Tetragonal Ir2CoNiAl4 from first principles

This crystal was derived from Ru2PtNiAl4 (P4mm; itself made from NiAl by substitution) by replacing Pt by Co, then replacing Ru by Ir.

Structure relaxed by r2SCAN in our DFT code. Relaxed separately: the hybrid HSE06 (our DFT code) and PBEsol (our DFT code).

Computing times, on virtual CPUs of a shared AMD EPYC server
Method | k-points | One run
r2SCAN (our DFT code) | 14×14×4 | 1.8 min on 2 CPUs
PBEsol (our DFT code) | 14×14×4 | 2.1 min on 1 CPU
LAK (VASP) | 14×14×4 | not given
HSE06 (our DFT code) | 11×11×3 | 68 s on 8 CPUs
PBEsol+DMFT (w2dynamics) | 12×12×4 | not given
One run is the wall time to compute the 8-atom cell from scratch, at fixed geometry with those k-points, plus any analysis of its bands, orbitals and charges, which differs between methods. DMFT's k-points and times are for primitive cells, which can have fewer atoms, and one run covers its bands and all the iterations of its loop.

r2SCAN tends to overstate a metal's moments. HSE06 tends to make a metal's bands too wide and its moments too large, so a GGA is often nearer to measurement. The density of states is a broadened average over interpolated bands, and can be 20% or more from the value at the Fermi level itself. Bulk Ir2CoNiAl4 was computed with parallel spins. At its relaxed geometry under PBEsol, one antiparallel start ends within 15 meV per magnetic atom, so the true order is left open. That test may not hold for r2SCAN, which finds much larger moments.

Property | r2SCAN | HSE06 | PBEsol
Formation energy (eV/atom) | −0.831 | −0.923 | −0.781
Spin moment per atom (μB) | 0.11 | 0.17 | 0.06
Volume per atom (Å³) | 12.57 | 12.61 | 12.48
Bulk modulus (GPa) | 208 | 203 | 212
Density of states at E_F (states/eV per atom) | 0.25 | 0.16 | 0.35
Shear modulus (GPa) | 122 | 130 | 107

It has no band gap in r2SCAN. It has none in HSE06 either. Dynamical mean-field theory (PBEsol+DMFT in w2dynamics; U = 7.3 eV and J = 0.88 eV on Co d; U = 8.5 eV and J = 0.93 eV on Ni d) describes the paramagnet at 600 K. Such results depend on U and J. The paramagnet is a Fermi liquid. It has a mass enhancement of 1.5 and no large unscreened d moment.

At 0 K, PBEsol finds no imaginary vibration at the zone centre.

data_Ir2CoNiAl4
_symmetry_space_group_name_H-M 'P4mm'
_symmetry_Int_Tables_number 99
_cell_length_a 2.937
_cell_length_b 2.937
_cell_length_c 11.652
_cell_angle_alpha 90
_cell_angle_beta 90
_cell_angle_gamma 90
loop_
_atom_site_label
_atom_site_fract_x
_atom_site_fract_y
_atom_site_fract_z
Al1 0.5 0.5 0.1275
Al2 0.5 0.5 0.3608
Al3 0.5 0.5 0.6243
Al4 0.5 0.5 0.8876
Ni1 0 0 0.005
Ir1 0 0 0.4944
Ir2 0 0 0.7567
Co1 0 0 0.2437